Relaxed structures: IrCo3Si4

Biaxial strain was applied to IrCo3Si4 in the (0001) plane. Positive strain is tensile. Indices refer to the conventional cell of the ordered crystal (R3). On the cubic axes of the simpler crystal in which Co and Ir aren't told apart, (0001) is of the type {111}. The atoms and the rest of the lattice relaxed, so that the only stress is the imposed one.

IrCo3Si4 (R3), -1% biaxial strain in the (0001) plane, relaxed in PBE (VASP):
{"group": "R3", "cell": {"a": 6.34, "c": 7.925}, "sites": [["Co", "9b", 0.0305, 0.7698, 0.1161], ["Ir", "3a", 0, 0, 0.643], ["Si", "3a", 0, 0, 0.3329], ["Si", "9b", 0.103, 0.4044, 0.5586]]}

IrCo3Si4 (R3), -2% biaxial strain in the (0001) plane, relaxed in PBE (VASP):
{"group": "R3", "cell": {"a": 6.276, "c": 7.995}, "sites": [["Co", "9b", 0.0314, 0.7708, 0.1157], ["Ir", "3a", 0, 0, 0.6435], ["Si", "3a", 0, 0, 0.334], ["Si", "9b", 0.1033, 0.4051, 0.5585]]}

IrCo3Si4 (R3), -3% biaxial strain in the (0001) plane, relaxed in PBE (VASP):
{"group": "R3", "cell": {"a": 6.212, "c": 8.073}, "sites": [["Co", "9b", 0.0321, 0.7718, 0.1153], ["Ir", "3a", 0, 0, 0.6441], ["Si", "3a", 0, 0, 0.3349], ["Si", "9b", 0.1036, 0.4058, 0.5583]]}

IrCo3Si4 (R3), -3% biaxial strain in the (0001) plane, other dimensions held, relaxed in PBE (VASP):
{"group": "R3", "cell": {"a": 6.212, "c": 7.86}, "sites": [["Co", "9b", 0.0328, 0.7709, 0.1155], ["Ir", "3a", 0, 0, 0.6443], ["Si", "3a", 0, 0, 0.3339], ["Si", "9b", 0.1026, 0.4052, 0.5584]]}
